Relaxed structures: KZnSb

In KZnSb, every K atom was replaced by Na, Rb or Cs. Each began in the structure of KZnSb, and the atoms and the lattice relaxed within its symmetry.

KZnSb (P-6m2), relaxed in PBEsol (Quantum ESPRESSO) (doubtful: two programs disagree under PBEsol):
{"group": "P-6m2", "cell": {"a": 4.475, "c": 5.259}, "sites": [["K", "1a", 0, 0, 0], ["Sb", "1f", "2/3", "1/3", 0.5], ["Zn", "1d", "1/3", "2/3", 0.5]]}

KZnSb (P-6m2), relaxed in WC (ABINIT):
{"group": "P-6m2", "cell": {"a": 4.486, "c": 5.331}, "sites": [["K", "1a", 0, 0, 0], ["Sb", "1f", "2/3", "1/3", 0.5], ["Zn", "1d", "1/3", "2/3", 0.5]]}

NaZnSb (P-6m2), relaxed in PBEsol (Quantum ESPRESSO):
{"group": "P-6m2", "cell": {"a": 4.421, "c": 4.745}, "sites": [["Na", "1a", 0, 0, 0], ["Sb", "1f", "2/3", "1/3", 0.5], ["Zn", "1d", "1/3", "2/3", 0.5]]}

NaZnSb (P-6m2), relaxed in r2SCAN (VASP):
{"group": "P-6m2", "cell": {"a": 4.445, "c": 4.802}, "sites": [["Na", "1a", 0, 0, 0], ["Sb", "1f", "2/3", "1/3", 0.5], ["Zn", "1d", "1/3", "2/3", 0.5]]}

RbZnSb (P-6m2), relaxed in PBEsol (Quantum ESPRESSO):
{"group": "P-6m2", "cell": {"a": 4.504, "c": 5.554}, "sites": [["Rb", "1a", 0, 0, 0], ["Sb", "1f", "2/3", "1/3", 0.5], ["Zn", "1d", "1/3", "2/3", 0.5]]}

CsZnSb (P-6m2), relaxed in HSE06 (VASP):
{"group": "P-6m2", "cell": {"a": 4.591, "c": 6.075}, "sites": [["Cs", "1a", 0, 0, 0], ["Sb", "1f", "2/3", "1/3", 0.5], ["Zn", "1d", "1/3", "2/3", 0.5]]}

CsZnSb (P-6m2), relaxed in PBEsol (Quantum ESPRESSO):
{"group": "P-6m2", "cell": {"a": 4.523, "c": 5.896}, "sites": [["Cs", "1a", 0, 0, 0], ["Sb", "1f", "2/3", "1/3", 0.5], ["Zn", "1d", "1/3", "2/3", 0.5]]}

CsZnSb (P-6m2), relaxed in WC (ABINIT):
{"group": "P-6m2", "cell": {"a": 4.532, "c": 5.94}, "sites": [["Cs", "1a", 0, 0, 0], ["Sb", "1f", "2/3", "1/3", 0.5], ["Zn", "1d", "1/3", "2/3", 0.5]]}

RbZnSb (P-6m2), held on the lattice of KZnSb, relaxed in HSE06 (VASP) (doubtful: two programs disagree under PBEsol):
{"group": "P-6m2", "cell": {"a": 4.536, "c": 5.42}, "sites": [["Rb", "1a", 0, 0, 0], ["Sb", "1f", "2/3", "1/3", 0.5], ["Zn", "1d", "1/3", "2/3", 0.5]]}

RbZnSb (P-6m2), held on the lattice of KZnSb, relaxed in PBEsol (Quantum ESPRESSO) (doubtful: two programs disagree under PBEsol):
{"group": "P-6m2", "cell": {"a": 4.475, "c": 5.259}, "sites": [["Rb", "1a", 0, 0, 0], ["Sb", "1f", "2/3", "1/3", 0.5], ["Zn", "1d", "1/3", "2/3", 0.5]]}

RbZnSb (P-6m2), held on the lattice of KZnSb, relaxed in r2SCAN (VASP) (doubtful: two programs disagree under PBEsol):
{"group": "P-6m2", "cell": {"a": 4.513, "c": 5.367}, "sites": [["Rb", "1a", 0, 0, 0], ["Sb", "1f", "2/3", "1/3", 0.5], ["Zn", "1d", "1/3", "2/3", 0.5]]}
